Relaxed structures: TiMoGe2Si2

A uniaxial stress strained TiMoGe2Si2 along [001]. Positive strain is tensile. Indices refer to the conventional cell of the ordered crystal (Amm2). The atoms and the rest of the lattice relaxed, so that the only stress is the imposed one.

TiMoGe2Si2 (Amm2), relaxed in SOGGA (VASP):
{"group": "Amm2", "cell": {"a": 4.573, "b": 4.597, "c": 8.109}, "sites": [["Ge", "2a", 0, 0, 0.6624], ["Ge", "2b", 0.5, 0, 0.834], ["Mo", "2a", 0, 0, 0.0026], ["Si", "2a", 0, 0, 0.3349], ["Si", "2b", 0.5, 0, 0.1683], ["Ti", "2b", 0.5, 0, 0.4977]]}

TiMoGe2Si2 (Amm2), relaxed in LDA (CP2K):
{"group": "Amm2", "cell": {"a": 4.564, "b": 4.592, "c": 8.061}, "sites": [["Ge", "2a", 0, 0, 0.6612], ["Ge", "2b", 0.5, 0, 0.8344], ["Mo", "2a", 0, 0, 0.0027], ["Si", "2a", 0, 0, 0.3356], ["Si", "2b", 0.5, 0, 0.1683], ["Ti", "2b", 0.5, 0, 0.4978]]}

TiMoGe2Si2 (Amm2), -2% uniaxial strain along [001], relaxed in r2SCAN (our DFT code):
{"group": "Amm2", "cell": {"a": 4.64, "b": 4.668, "c": 7.968}, "sites": [["Ge", "2a", 0, 0, 0.6619], ["Ge", "2b", 0.5, 0, 0.8348], ["Mo", "2a", 0, 0, 0.0027], ["Si", "2a", 0, 0, 0.3349], ["Si", "2b", 0.5, 0, 0.1677], ["Ti", "2b", 0.5, 0, 0.498]]}

TiMoGe2Si2 (Amm2), -2% uniaxial strain along [001], relaxed in PBEsol (our DFT code):
{"group": "Amm2", "cell": {"a": 4.613, "b": 4.637, "c": 7.963}, "sites": [["Ge", "2a", 0, 0, 0.6621], ["Ge", "2b", 0.5, 0, 0.8347], ["Mo", "2a", 0, 0, 0.0026], ["Si", "2a", 0, 0, 0.335], ["Si", "2b", 0.5, 0, 0.1677], ["Ti", "2b", 0.5, 0, 0.498]]}

TiMoGe2Si2 (Amm2), -2% uniaxial strain along [001], relaxed in SOGGA (VASP):
{"group": "Amm2", "cell": {"a": 4.595, "b": 4.618, "c": 7.948}, "sites": [["Ge", "2a", 0, 0, 0.6625], ["Ge", "2b", 0.5, 0, 0.8343], ["Mo", "2a", 0, 0, 0.0024], ["Si", "2a", 0, 0, 0.3346], ["Si", "2b", 0.5, 0, 0.168], ["Ti", "2b", 0.5, 0, 0.4981]]}

TiMoGe2Si2 (Amm2), -2% uniaxial strain along [001], relaxed in HSE06 (our DFT code):
{"group": "Amm2", "cell": {"a": 4.63, "b": 4.646, "c": 7.94}, "sites": [["Ge", "2a", 0, 0, 0.6616], ["Ge", "2b", 0.5, 0, 0.8346], ["Mo", "2a", 0, 0, 0.0026], ["Si", "2a", 0, 0, 0.3357], ["Si", "2b", 0.5, 0, 0.1674], ["Ti", "2b", 0.5, 0, 0.498]]}

TiMoGe2Si2 (Amm2), -2% uniaxial strain along [001], relaxed in LDA (CP2K):
{"group": "Amm2", "cell": {"a": 4.586, "b": 4.613, "c": 7.9}, "sites": [["Ge", "2a", 0, 0, 0.6614], ["Ge", "2b", 0.5, 0, 0.8346], ["Mo", "2a", 0, 0, 0.0025], ["Si", "2a", 0, 0, 0.3353], ["Si", "2b", 0.5, 0, 0.168], ["Ti", "2b", 0.5, 0, 0.4982]]}

TiMoGe2Si2 (Amm2), -1% uniaxial strain along [001], relaxed in r2SCAN (our DFT code):
{"group": "Amm2", "cell": {"a": 4.629, "b": 4.657, "c": 8.05}, "sites": [["Ge", "2a", 0, 0, 0.6619], ["Ge", "2b", 0.5, 0, 0.8345], ["Mo", "2a", 0, 0, 0.0028], ["Si", "2a", 0, 0, 0.335], ["Si", "2b", 0.5, 0, 0.1679], ["Ti", "2b", 0.5, 0, 0.4979]]}

TiMoGe2Si2 (Amm2), -1% uniaxial strain along [001], relaxed in PBEsol (our DFT code):
{"group": "Amm2", "cell": {"a": 4.601, "b": 4.627, "c": 8.045}, "sites": [["Ge", "2a", 0, 0, 0.662], ["Ge", "2b", 0.5, 0, 0.8345], ["Mo", "2a", 0, 0, 0.0027], ["Si", "2a", 0, 0, 0.3351], ["Si", "2b", 0.5, 0, 0.1678], ["Ti", "2b", 0.5, 0, 0.4978]]}

TiMoGe2Si2 (Amm2), -1% uniaxial strain along [001], relaxed in SOGGA (VASP):
{"group": "Amm2", "cell": {"a": 4.584, "b": 4.607, "c": 8.029}, "sites": [["Ge", "2a", 0, 0, 0.6625], ["Ge", "2b", 0.5, 0, 0.8341], ["Mo", "2a", 0, 0, 0.0025], ["Si", "2a", 0, 0, 0.3348], ["Si", "2b", 0.5, 0, 0.1682], ["Ti", "2b", 0.5, 0, 0.4979]]}

TiMoGe2Si2 (Amm2), -1% uniaxial strain along [001], relaxed in HSE06 (our DFT code):
{"group": "Amm2", "cell": {"a": 4.619, "b": 4.635, "c": 8.021}, "sites": [["Ge", "2a", 0, 0, 0.6616], ["Ge", "2b", 0.5, 0, 0.8344], ["Mo", "2a", 0, 0, 0.0027], ["Si", "2a", 0, 0, 0.3359], ["Si", "2b", 0.5, 0, 0.1676], ["Ti", "2b", 0.5, 0, 0.4979]]}

TiMoGe2Si2 (Amm2), -1% uniaxial strain along [001], relaxed in LDA (CP2K):
{"group": "Amm2", "cell": {"a": 4.575, "b": 4.602, "c": 7.981}, "sites": [["Ge", "2a", 0, 0, 0.6613], ["Ge", "2b", 0.5, 0, 0.8345], ["Mo", "2a", 0, 0, 0.0026], ["Si", "2a", 0, 0, 0.3354], ["Si", "2b", 0.5, 0, 0.1681], ["Ti", "2b", 0.5, 0, 0.498]]}

TiMoGe2Si2 (Amm2), +1% uniaxial strain along [001], relaxed in r2SCAN (our DFT code):
{"group": "Amm2", "cell": {"a": 4.607, "b": 4.636, "c": 8.212}, "sites": [["Ge", "2a", 0, 0, 0.6616], ["Ge", "2b", 0.5, 0, 0.8342], ["Mo", "2a", 0, 0, 0.003], ["Si", "2a", 0, 0, 0.3354], ["Si", "2b", 0.5, 0, 0.1683], ["Ti", "2b", 0.5, 0, 0.4975]]}

TiMoGe2Si2 (Amm2), +1% uniaxial strain along [001], relaxed in PBEsol (our DFT code):
{"group": "Amm2", "cell": {"a": 4.58, "b": 4.606, "c": 8.207}, "sites": [["Ge", "2a", 0, 0, 0.6618], ["Ge", "2b", 0.5, 0, 0.8343], ["Mo", "2a", 0, 0, 0.0029], ["Si", "2a", 0, 0, 0.3355], ["Si", "2b", 0.5, 0, 0.1681], ["Ti", "2b", 0.5, 0, 0.4975]]}

TiMoGe2Si2 (Amm2), +1% uniaxial strain along [001], relaxed in SOGGA (VASP):
{"group": "Amm2", "cell": {"a": 4.563, "b": 4.587, "c": 8.191}, "sites": [["Ge", "2a", 0, 0, 0.6623], ["Ge", "2b", 0.5, 0, 0.8339], ["Mo", "2a", 0, 0, 0.0027], ["Si", "2a", 0, 0, 0.3351], ["Si", "2b", 0.5, 0, 0.1684], ["Ti", "2b", 0.5, 0, 0.4976]]}

TiMoGe2Si2 (Amm2), +1% uniaxial strain along [001], relaxed in HSE06 (our DFT code):
{"group": "Amm2", "cell": {"a": 4.595, "b": 4.617, "c": 8.183}, "sites": [["Ge", "2a", 0, 0, 0.6615], ["Ge", "2b", 0.5, 0, 0.8339], ["Mo", "2a", 0, 0, 0.0029], ["Si", "2a", 0, 0, 0.3362], ["Si", "2b", 0.5, 0, 0.1681], ["Ti", "2b", 0.5, 0, 0.4975]]}

TiMoGe2Si2 (Amm2), +1% uniaxial strain along [001], relaxed in LDA (CP2K):
{"group": "Amm2", "cell": {"a": 4.554, "b": 4.582, "c": 8.142}, "sites": [["Ge", "2a", 0, 0, 0.661], ["Ge", "2b", 0.5, 0, 0.8343], ["Mo", "2a", 0, 0, 0.0029], ["Si", "2a", 0, 0, 0.3358], ["Si", "2b", 0.5, 0, 0.1684], ["Ti", "2b", 0.5, 0, 0.4976]]}

TiMoGe2Si2 (Amm2), +2% uniaxial strain along [001], relaxed in r2SCAN (our DFT code):
{"group": "Amm2", "cell": {"a": 4.597, "b": 4.626, "c": 8.294}, "sites": [["Ge", "2a", 0, 0, 0.6615], ["Ge", "2b", 0.5, 0, 0.834], ["Mo", "2a", 0, 0, 0.0031], ["Si", "2a", 0, 0, 0.3357], ["Si", "2b", 0.5, 0, 0.1685], ["Ti", "2b", 0.5, 0, 0.4973]]}

TiMoGe2Si2 (Amm2), +2% uniaxial strain along [001], relaxed in PBEsol (our DFT code):
{"group": "Amm2", "cell": {"a": 4.57, "b": 4.596, "c": 8.288}, "sites": [["Ge", "2a", 0, 0, 0.6616], ["Ge", "2b", 0.5, 0, 0.8342], ["Mo", "2a", 0, 0, 0.003], ["Si", "2a", 0, 0, 0.3358], ["Si", "2b", 0.5, 0, 0.1682], ["Ti", "2b", 0.5, 0, 0.4973]]}

TiMoGe2Si2 (Amm2), +2% uniaxial strain along [001], relaxed in SOGGA (VASP):
{"group": "Amm2", "cell": {"a": 4.552, "b": 4.577, "c": 8.272}, "sites": [["Ge", "2a", 0, 0, 0.6621], ["Ge", "2b", 0.5, 0, 0.8338], ["Mo", "2a", 0, 0, 0.0028], ["Si", "2a", 0, 0, 0.3353], ["Si", "2b", 0.5, 0, 0.1686], ["Ti", "2b", 0.5, 0, 0.4974]]}

TiMoGe2Si2 (Amm2), +2% uniaxial strain along [001], relaxed in HSE06 (our DFT code):
{"group": "Amm2", "cell": {"a": 4.583, "b": 4.608, "c": 8.264}, "sites": [["Ge", "2a", 0, 0, 0.6613], ["Ge", "2b", 0.5, 0, 0.8338], ["Mo", "2a", 0, 0, 0.003], ["Si", "2a", 0, 0, 0.3363], ["Si", "2b", 0.5, 0, 0.1683], ["Ti", "2b", 0.5, 0, 0.4973]]}

TiMoGe2Si2 (Amm2), +2% uniaxial strain along [001], relaxed in LDA (CP2K):
{"group": "Amm2", "cell": {"a": 4.544, "b": 4.572, "c": 8.223}, "sites": [["Ge", "2a", 0, 0, 0.6608], ["Ge", "2b", 0.5, 0, 0.8343], ["Mo", "2a", 0, 0, 0.003], ["Si", "2a", 0, 0, 0.336], ["Si", "2b", 0.5, 0, 0.1685], ["Ti", "2b", 0.5, 0, 0.4974]]}

TiMoGe2Si2 (Amm2), +2% uniaxial strain along [001], other dimensions held, relaxed in r2SCAN (our DFT code):
{"group": "Amm2", "cell": {"a": 4.618, "b": 4.646, "c": 8.294}, "sites": [["Ge", "2a", 0, 0, 0.6613], ["Ge", "2b", 0.5, 0, 0.8343], ["Mo", "2a", 0, 0, 0.0031], ["Si", "2a", 0, 0, 0.3358], ["Si", "2b", 0.5, 0, 0.1681], ["Ti", "2b", 0.5, 0, 0.4973]]}

TiMoGe2Si2 (Amm2), +2% uniaxial strain along [001], other dimensions held, relaxed in PBEsol (our DFT code):
{"group": "Amm2", "cell": {"a": 4.59, "b": 4.616, "c": 8.288}, "sites": [["Ge", "2a", 0, 0, 0.6615], ["Ge", "2b", 0.5, 0, 0.8344], ["Mo", "2a", 0, 0, 0.003], ["Si", "2a", 0, 0, 0.3359], ["Si", "2b", 0.5, 0, 0.1679], ["Ti", "2b", 0.5, 0, 0.4973]]}

TiMoGe2Si2 (Amm2), +2% uniaxial strain along [001], other dimensions held, relaxed in SOGGA (VASP):
{"group": "Amm2", "cell": {"a": 4.573, "b": 4.597, "c": 8.272}, "sites": [["Ge", "2a", 0, 0, 0.662], ["Ge", "2b", 0.5, 0, 0.834], ["Mo", "2a", 0, 0, 0.0029], ["Si", "2a", 0, 0, 0.3354], ["Si", "2b", 0.5, 0, 0.1683], ["Ti", "2b", 0.5, 0, 0.4974]]}

TiMoGe2Si2 (Amm2), +2% uniaxial strain along [001], other dimensions held, relaxed in HSE06 (our DFT code):
{"group": "Amm2", "cell": {"a": 4.607, "b": 4.626, "c": 8.264}, "sites": [["Ge", "2a", 0, 0, 0.6612], ["Ge", "2b", 0.5, 0, 0.834], ["Mo", "2a", 0, 0, 0.003], ["Si", "2a", 0, 0, 0.3366], ["Si", "2b", 0.5, 0, 0.1679], ["Ti", "2b", 0.5, 0, 0.4973]]}

TiMoGe2Si2 (Amm2), +2% uniaxial strain along [001], other dimensions held, relaxed in LDA (CP2K):
{"group": "Amm2", "cell": {"a": 4.564, "b": 4.592, "c": 8.223}, "sites": [["Ge", "2a", 0, 0, 0.6607], ["Ge", "2b", 0.5, 0, 0.8345], ["Mo", "2a", 0, 0, 0.003], ["Si", "2a", 0, 0, 0.3362], ["Si", "2b", 0.5, 0, 0.1682], ["Ti", "2b", 0.5, 0, 0.4974]]}
